Computed properties of GdCoGe3 (I4mm)

This crystal was modelled from LaCoGe3 (I4mm) by replacing La by Gd.

Method
PBEsol: plane-wave DFT (our DFT code), gave the structure
HSE06: hybrid DFT (our DFT code), relaxed for itself
optB86b-vdW+U+SOC: plane-wave DFT (VASP; U = 6 eV on Gd f), at the PBEsol geometry

Computing times, on virtual CPUs of a shared AMD EPYC server
Method | k-points | One run
PBEsol (our DFT code) | 9×9×9 | 79 s on 1 CPU
optB86b-vdW+U+SOC (VASP) | 9×9×9 | not given
r2SCAN (VASP) | 9×9×9 | not given
HISS (our DFT code) | 7×7×7 | 64 s on 8 CPUs
HSE06 (our DFT code) | 7×7×7 | 69 s on 8 CPUs
One run is the wall time to compute the 5-atom cell from scratch, at fixed geometry with those k-points, plus any analysis of its bands, orbitals and charges, which differs between methods.

PBEsol: Without U the 4f levels lie too near the Fermi level. HSE06: An open 4f shell can settle in one of several states, which need not be the lowest. optB86b-vdW+U+SOC: An open 4f shell can settle in one of several states; the spins' axis needn't be the easy one; the orbital moments and any gap depend on which of an open shell's states the run finds, which needn't be the lowest. HSE06 tends to make a metal's bands too wide and its moments too large, so a GGA is often nearer to measurement. Bulk GdCoGe3 was computed with parallel spins. At its relaxed geometry under PBEsol, the lower of two antiparallel starts ends within 15 meV per magnetic atom, so the true order is left open.

Properties
Method | Formation energy (eV/atom) | Spin moment per atom (μB) | Volume per atom (Å³) | Bulk modulus (GPa)
PBEsol | −0.632 | 1.37 | 17.26 | 110
HSE06 | −0.436 | 1.39 | 17.47 | n/a
optB86b-vdW+U+SOC | n/a | 1.40 | n/a | n/a

It has no band gap in PBEsol. It has none in HISS or HSE06 either.

Stability
At 0 K, PBEsol finds no imaginary vibration at the zone centre.

Structure
data_GdCoGe3
_symmetry_space_group_name_H-M 'I4mm'
_symmetry_Int_Tables_number 107
_cell_length_a 4.219
_cell_length_b 4.219
_cell_length_c 9.7
_cell_angle_alpha 90
_cell_angle_beta 90
_cell_angle_gamma 90
loop_
_atom_site_label
_atom_site_fract_x
_atom_site_fract_y
_atom_site_fract_z
Co1 0 0 0.6671
Ge1 0 0 0.4371
Ge2 0 0.5 0.261
Gd1 0 0 0.0012